Relaxed structures: La3Ag2Zn

Films of La3Ag2Zn with (110) faces were cut to different thicknesses. Each has the bulk's composition, and bare surfaces. The in-plane lattice was held at the bulk's, and all atoms relaxed.

La3Ag2Zn (P4/mmm), relaxed in PBEsol:
{"group": "P4/mmm", "cell": {"a": 3.736, "c": 11.158}, "sites": [["Ag", "2h", 0.5, 0.5, 0.1706], ["La", "1a", 0, 0, 0], ["La", "2g", 0, 0, 0.3407], ["Zn", "1d", 0.5, 0.5, 0.5]]}

The (110) surface of La3Ag2Zn (P4/mmm), 5.3 Å film, relaxed in r2SCAN:
12
Lattice="11.3527 0 0 0 5.3696 0 0 0 15.6418" pbc="T T F"
La 0 2.685 6.387
La 3.845 2.685 6.381
La 7.508 2.685 6.381
Zn 5.676 0 6.807
Ag 1.906 0 6.883
Ag 9.447 0 6.883
Ag 1.906 2.685 8.759
Zn 5.676 2.685 8.835
Ag 9.447 2.685 8.759
La 0 0 9.255
La 3.845 0 9.261
La 7.508 0 9.261

The (110) surface of La3Ag2Zn (P4/mmm), 5.3 Å film, relaxed in PBEsol:
12
Lattice="11.1578 0 0 0 5.2831 0 0 0 15.6418" pbc="T T F"
La 0 2.642 6.375
La 3.801 2.642 6.371
La 7.356 2.642 6.371
Zn 5.579 0 6.813
Ag 1.878 0 6.924
Ag 9.28 0 6.924
Ag 1.878 2.642 8.718
Ag 9.28 2.642 8.718
Zn 5.579 2.642 8.829
La 0 0 9.267
La 3.801 0 9.271
La 7.356 0 9.271

The (110) surface of La3Ag2Zn (P4/mmm), 7.9 Å film, relaxed in r2SCAN:
18
Lattice="11.3527 0 0 0 5.3696 0 0 0 18.2836" pbc="T T F"
La 0 2.685 6.404
La 3.834 2.685 6.519
La 7.518 2.685 6.519
Zn 5.676 0 6.596
Ag 1.913 0 6.663
Ag 9.44 0 6.663
La 0 0 9.142
La 3.831 0 9.142
La 7.522 0 9.142
Ag 1.831 2.685 9.142
Zn 5.676 2.685 9.142
Ag 9.521 2.685 9.142
Ag 1.913 0 11.62
Ag 9.44 0 11.62
Zn 5.676 0 11.688
La 3.834 2.685 11.764
La 7.518 2.685 11.764
La 0 2.685 11.879

The (110) surface of La3Ag2Zn (P4/mmm), 7.9 Å film, relaxed in PBEsol:
18
Lattice="11.1578 0 0 0 5.2831 0 0 0 18.2836" pbc="T T F"
La 0 2.642 6.425
Zn 5.579 0 6.638
La 3.755 2.642 6.55
La 7.403 2.642 6.55
Ag 1.875 0 6.694
Ag 9.283 0 6.694
La 0 0 9.142
La 3.759 0 9.142
La 7.399 0 9.142
Ag 1.788 2.642 9.142
Zn 5.579 2.642 9.142
Ag 9.37 2.642 9.142
Ag 1.875 0 11.589
Zn 5.579 0 11.645
Ag 9.283 0 11.589
La 3.755 2.642 11.733
La 7.403 2.642 11.733
La 0 2.642 11.859

The (110) surface of La3Ag2Zn (P4/mmm), 10.6 Å film, relaxed in r2SCAN:
24
Lattice="11.3527 0 0 0 5.3696 0 0 0 20.9254" pbc="T T F"
La 0 2.685 6.366
La 3.838 2.685 6.391
La 7.515 2.685 6.391
Zn 5.676 0 6.684
Ag 1.921 0 6.771
Ag 9.431 0 6.771
Ag 1.926 2.685 8.846
Ag 9.427 2.685 8.846
Zn 5.676 2.685 8.914
La 0 0 9.263
La 3.851 0 9.294
La 7.502 0 9.294
La 3.851 2.685 11.631
La 7.502 2.685 11.631
La 0 2.685 11.662
Zn 5.676 0 12.011
Ag 1.926 0 12.079
Ag 9.427 0 12.079
Ag 1.921 2.685 14.154
Zn 5.676 2.685 14.242
Ag 9.431 2.685 14.154
La 3.838 0 14.534
La 7.515 0 14.534
La 0 0 14.559

The (110) surface of La3Ag2Zn (P4/mmm), 10.6 Å film, relaxed in PBEsol:
24
Lattice="11.1578 0 0 0 5.2831 0 0 0 20.9254" pbc="T T F"
La 0 2.642 6.416
La 3.771 2.642 6.411
La 7.387 2.642 6.411
Zn 5.579 0 6.779
Ag 1.885 0 6.87
Ag 9.273 0 6.87
Ag 1.905 2.642 8.833
Ag 9.252 2.642 8.833
Zn 5.579 2.642 8.882
La 0 0 9.353
La 3.784 0 9.363
La 7.374 0 9.363
La 0 2.642 11.573
La 3.784 2.642 11.563
La 7.374 2.642 11.563
Zn 5.579 0 12.043
Ag 1.905 0 12.092
Ag 9.252 0 12.092
Ag 1.885 2.642 14.055
Zn 5.579 2.642 14.147
Ag 9.273 2.642 14.055
La 0 0 14.509
La 3.771 0 14.514
La 7.387 0 14.514
